Relaxed structures: BiSmCuO4

A uniaxial stress strained BiSmCuO4 along [100]. Positive strain is tensile. Indices refer to the conventional cell of the ordered crystal (I4mm). The atoms and the rest of the lattice relaxed, so that the only stress is the imposed one.

BiSmCuO4 (I4mm), +0.8% uniaxial strain along [100], spin-polarized, relaxed in PBE (VASP):
{"group": "Imm2", "cell": {"a": 3.916, "b": 3.966, "c": 12.634}, "sites": [["Bi", "2a", 0, 0, 0.3363], ["Cu", "2a", 0, 0, 0.0053], ["O", "2b", 0, 0.5, 0.0154], ["O", "2b", 0, 0.5, 0.247], ["O", "2b", 0, 0.5, 0.5161], ["O", "2b", 0, 0.5, 0.7451], ["Sm", "2a", 0, 0, 0.6348]]}

BiSmCuO4 (I4mm), +1.6% uniaxial strain along [100], spin-polarized, relaxed in PBE (VASP):
{"group": "Imm2", "cell": {"a": 3.899, "b": 3.997, "c": 12.611}, "sites": [["Bi", "2a", 0, 0, 0.3363], ["Cu", "2a", 0, 0, 0.0053], ["O", "2b", 0, 0.5, 0.0151], ["O", "2b", 0, 0.5, 0.2479], ["O", "2b", 0, 0.5, 0.5164], ["O", "2b", 0, 0.5, 0.7443], ["Sm", "2a", 0, 0, 0.6348]]}

BiSmCuO4 (I4mm), +2.4% uniaxial strain along [100], spin-polarized, relaxed in PBE (VASP):
{"group": "Imm2", "cell": {"a": 3.882, "b": 4.029, "c": 12.603}, "sites": [["Bi", "2a", 0, 0, 0.3362], ["Cu", "2a", 0, 0, 0.0053], ["O", "2b", 0, 0.5, 0.0148], ["O", "2b", 0, 0.5, 0.2487], ["O", "2b", 0, 0.5, 0.5166], ["O", "2b", 0, 0.5, 0.7435], ["Sm", "2a", 0, 0, 0.6348]]}

BiSmCuO4 (I4mm), +2.4% uniaxial strain along [100], other dimensions held, spin-polarized, relaxed in PBE (VASP):
{"group": "Imm2", "cell": {"a": 3.934, "b": 4.029, "c": 12.652}, "sites": [["Bi", "2a", 0, 0, 0.3346], ["Cu", "2a", 0, 0, 0.0063], ["O", "2b", 0, 0.5, 0.016], ["O", "2b", 0, 0.5, 0.2475], ["O", "2b", 0, 0.5, 0.517], ["O", "2b", 0, 0.5, 0.7442], ["Sm", "2a", 0, 0, 0.6344]]}
